Relaxed structures: Y4MnGe8

One point defect at a time was put into Y4MnGe8: Mn-on-Ge antisite (site 2 of 8); Y vacancy (site 3 of 4); Mn-on-Y antisite (site 4 of 4). The perfect cell has 26 atoms. Its lattice was held, and the atoms relaxed.

Y4MnGe8 (Pmm2), spin-polarized, relaxed in PBEsol:
{"group": "Pmm2", "cell": {"a": 3.965, "b": 4.122, "c": 15.756}, "sites": [["Ge", "1a", 0, 0, 0.3498], ["Ge", "1a", 0, 0, 0.6393], ["Ge", "1b", 0, 0.5, 0.1566], ["Ge", "1b", 0, 0.5, 0.8599], ["Ge", "1c", 0.5, 0, 0.534], ["Ge", "1c", 0.5, 0, 0.8657], ["Ge", "1d", 0.5, 0.5, 0.0489], ["Ge", "1d", 0.5, 0.5, 0.3454], ["Mn", "1a", 0, 0, 0.7891], ["Y", "1a", 0, 0, 0.0007], ["Y", "1b", 0, 0.5, 0.492], ["Y", "1c", 0.5, 0, 0.2032], ["Y", "1d", 0.5, 0.5, 0.7023]]}

Y4MnGe8 (Pmm2), spin-polarized, relaxed in r2SCAN (doubtful):
{"group": "Pmm2", "cell": {"a": 3.952, "b": 4.092, "c": 16.67}, "sites": [["Ge", "1a", 0, 0, 0.351], ["Ge", "1a", 0, 0, 0.6341], ["Ge", "1b", 0, 0.5, 0.1544], ["Ge", "1b", 0, 0.5, 0.864], ["Ge", "1c", 0.5, 0, 0.5388], ["Ge", "1c", 0.5, 0, 0.8658], ["Ge", "1d", 0.5, 0.5, 0.0586], ["Ge", "1d", 0.5, 0.5, 0.3451], ["Mn", "1a", 0, 0, 0.7804], ["Y", "1a", 0, 0, 0.9996], ["Y", "1b", 0, 0.5, 0.4871], ["Y", "1c", 0.5, 0, 0.2084], ["Y", "1d", 0.5, 0.5, 0.6994]]}

A neutral Mn-on-Ge antisite (site 2 of 8) in Y4MnGe8 (Pmm2), 26-atom cell, spin-polarized, relaxed in PBEsol (doubtful):
26
Lattice="-3.965 4.1216 0 -3.965 -4.1216 0 3.965 0 15.7558" pbc="T T T"
Y -3.965 0 0.011
Ge -1.983 -2.061 0.767
Ge -1.983 2.061 0.767
Ge -3.965 -2.063 2.461
Ge -3.965 2.063 2.461
Y -5.938 0 3.179
Y -1.993 0 3.179
Ge -1.983 -2.061 5.45
Ge -1.983 2.061 5.45
Ge -3.965 0 5.517
Ge 0 0 5.508
Y -3.965 -1.992 7.77
Y -3.965 1.992 7.77
Ge -1.899 0 8.693
Ge 1.899 0 8.693
Mn 0 0 10.12
Ge -3.965 0 10.151
Y -1.983 -2.061 11.043
Y -1.983 2.061 11.043
Mn 0 0 12.068
Mn -3.965 0 12.535
Ge 0 -1.978 13.499
Ge -1.889 0 13.538
Ge 1.889 0 13.538
Ge 0 1.978 13.499
Y -3.965 0 15.701

A neutral Mn-on-Ge antisite (site 2 of 8) in Y4MnGe8 (Pmm2), 26-atom cell, spin-polarized, relaxed in r2SCAN (doubtful):
26
Lattice="-3.9525 4.0918 0 -3.9525 -4.0918 0 3.9525 0 16.6698" pbc="T T T"
Y -3.952 0 0.014
Ge -1.976 -2.046 0.94
Ge -1.976 2.046 0.94
Ge -3.952 -2.042 2.544
Ge -3.952 2.042 2.544
Y -5.933 0 3.427
Y -1.972 0 3.427
Ge -1.976 -2.046 5.738
Ge -1.976 2.046 5.738
Ge -3.952 0 5.782
Ge 0 0 5.828
Y -3.952 -1.978 8.102
Y -3.952 1.978 8.102
Ge -1.949 0 9.152
Ge 1.949 0 9.152
Mn 0 0 10.542
Ge -3.952 0 10.638
Y -1.976 -2.046 11.688
Y -1.976 2.046 11.688
Mn 0 0 12.844
Mn -3.952 0 13.187
Ge 0 -1.967 14.387
Ge -1.899 0 14.419
Ge 1.899 0 14.419
Ge 0 1.967 14.387
Y -3.952 0 16.635

A neutral Y vacancy (site 3 of 4) in Y4MnGe8 (Pmm2), 26-atom cell, spin-polarized, relaxed in PBEsol:
25
Lattice="-3.965 4.1216 0 -3.965 -4.1216 0 3.965 0 15.7558" pbc="T T T"
Y -3.873 0 0.093
Y -0.092 0 0.093
Ge -1.983 -2.117 0.921
Ge -1.983 2.117 0.921
Ge -3.965 -2.061 2.586
Ge -3.965 2.061 2.586
Y -1.983 0 3.316
Ge -1.983 -2.261 5.237
Ge -1.983 2.261 5.237
Ge -4.117 0 5.428
Ge 0.152 0 5.428
Y -3.965 -2.061 7.709
Y -3.965 2.061 7.709
Ge -1.983 0 8.145
Ge 1.983 0 8.502
Ge -3.895 0 10.046
Ge -0.071 0 10.046
Y -1.983 -2.127 11.045
Y -1.983 2.127 11.045
Mn -3.807 0 12.434
Mn -0.158 0 12.434
Ge 1.983 0 13.482
Ge 0 -2.061 13.572
Ge 0 2.061 13.572
Ge -1.983 0 13.866

A neutral Y vacancy (site 3 of 4) in Y4MnGe8 (Pmm2), 26-atom cell, spin-polarized, relaxed in r2SCAN (doubtful):
25
Lattice="-3.9525 4.0918 0 -3.9525 -4.0918 0 3.9525 0 16.6698" pbc="T T T"
Y -3.893 0 0.051
Y -0.059 0 0.051
Ge -1.976 -2.078 1.073
Ge -1.976 2.078 1.073
Ge -3.952 -2.046 2.612
Ge -3.952 2.046 2.612
Y -1.976 0 3.615
Ge -1.976 -2.304 5.506
Ge -1.976 2.304 5.506
Ge -4.154 0 5.881
Ge 0.201 0 5.881
Y -3.952 -2.046 8.117
Y -3.952 2.046 8.117
Ge -1.976 0 8.889
Ge 1.976 0 8.991
Ge -3.925 0 10.563
Ge -0.027 0 10.563
Y -1.976 -2.072 11.656
Y -1.976 2.072 11.656
Mn -3.91 0 13.018
Mn -0.042 0 13.018
Ge 0 -2.046 14.424
Ge 1.976 0 14.397
Ge 0 2.046 14.424
Ge -1.976 0 14.515

A neutral Mn-on-Y antisite (site 4 of 4) in Y4MnGe8 (Pmm2), 26-atom cell, spin-polarized, relaxed in PBEsol:
26
Lattice="-3.965 4.1216 0 -3.965 -4.1216 0 3.965 0 15.7558" pbc="T T T"
Ge -1.983 -2.061 0.746
Ge -1.983 2.061 0.761
Ge -3.967 -2.061 2.45
Ge -3.963 2.061 2.45
Y -5.948 0.003 3.198
Y -1.983 -0.003 3.198
Ge -1.983 -2.061 5.45
Ge -1.983 2.061 5.444
Ge -3.965 0 5.527
Ge 0 0 5.527
Y -3.948 -2.061 7.773
Y -3.982 2.061 7.773
Ge -1.983 0.02 8.401
Ge 1.983 -0.02 8.401
Ge -3.965 0 10.072
Ge 0 0 10.072
Y -1.983 2.061 11.044
Mn -1.983 -2.061 11.463
Mn -3.965 0 12.387
Mn 0 0 12.387
Ge -0.016 -2.061 13.504
Ge 0.016 2.061 13.504
Ge -1.983 0.014 13.583
Ge 1.983 -0.014 13.583
Y -3.965 0 15.734
Y 0 0 15.734

A neutral Mn-on-Y antisite (site 4 of 4) in Y4MnGe8 (Pmm2), 26-atom cell, spin-polarized, relaxed in r2SCAN (doubtful):
26
Lattice="-3.9525 4.0918 0 -3.9525 -4.0918 0 3.9525 0 16.6698" pbc="T T T"
Ge -1.976 -2.046 0.971
Ge -1.976 2.046 0.953
Ge -3.957 -2.046 2.562
Ge -3.948 2.046 2.562
Y -5.929 0.002 3.461
Y -1.976 -0.002 3.461
Ge -1.976 2.046 5.723
Ge -1.976 -2.046 5.752
Ge -3.952 0 5.851
Ge 0 0 5.851
Y -3.969 -2.046 8.115
Y -3.936 2.046 8.115
Ge -1.976 0.003 8.969
Ge 1.976 -0.003 8.969
Ge -3.952 0 10.55
Ge 0 0 10.55
Y -1.976 2.046 11.649
Mn -1.976 -2.046 12.021
Mn -3.952 0 12.965
Mn 0 0 12.965
Ge 0.023 -2.046 14.393
Ge 1.976 -0.051 14.416
Ge -1.976 0.051 14.416
Ge -0.023 2.046 14.393
Y -3.952 0 16.652
Y 0 0 16.652
